Crystal record: SnVS3Te (P3m1)

SnVS3Te was modelled from WMoS3Te (P3m1; itself made from MoS2 by substitution) by replacing Mo by Re, then replacing W by Sn, then replacing Re by V.

Structure relaxed by PBE+D3(BJ) in the program GPAW.

Computing times, on virtual CPUs of a shared server
Method | k-points | One run
PBE+D3(BJ) (GPAW) | 14×14×3 | 2.7 min on 6 CPUs
One run is the wall time to compute the 6-atom cell from scratch, at fixed geometry with those k-points, plus any analysis of its bands, orbitals and charges, which differs between methods.

A machine-learned potential finds that this structure, once disturbed, distorts and gains at least 50 meV per atom. The density of states is a broadened average over interpolated bands, and can be 20% or more from the value at the Fermi level itself. The formation energy's elemental references include the S8 molecule. The spins were started parallel, and another order may lie lower.

The crystal is trigonal (P3m1). Its primitive cell in POSCAR format:
SnVS3Te
1.0
3.3339 0 0
-1.667 2.8873 0
0 0 12.8855
S V Te Sn
3 1 1 1
Direct
0.6667 0.3333 0.6305
0.3333 0.6667 0.4121
0.6667 0.3333 0.852
0.3333 0.6667 0.7406
0.3333 0.6667 0.0787
0.6667 0.3333 0.2861

Formation energy (eV/atom): PBE+D3(BJ) gives −0.476
Spin moment per atom (μB): PBE+D3(BJ) gives 0.10
Volume per atom (Å³): PBE+D3(BJ) gives 20.67
Density of states at E_F (states/eV per atom): PBE+D3(BJ) gives 0.57

It has no band gap in PBE+D3(BJ), and the states at the Fermi level are mainly V d and Te p.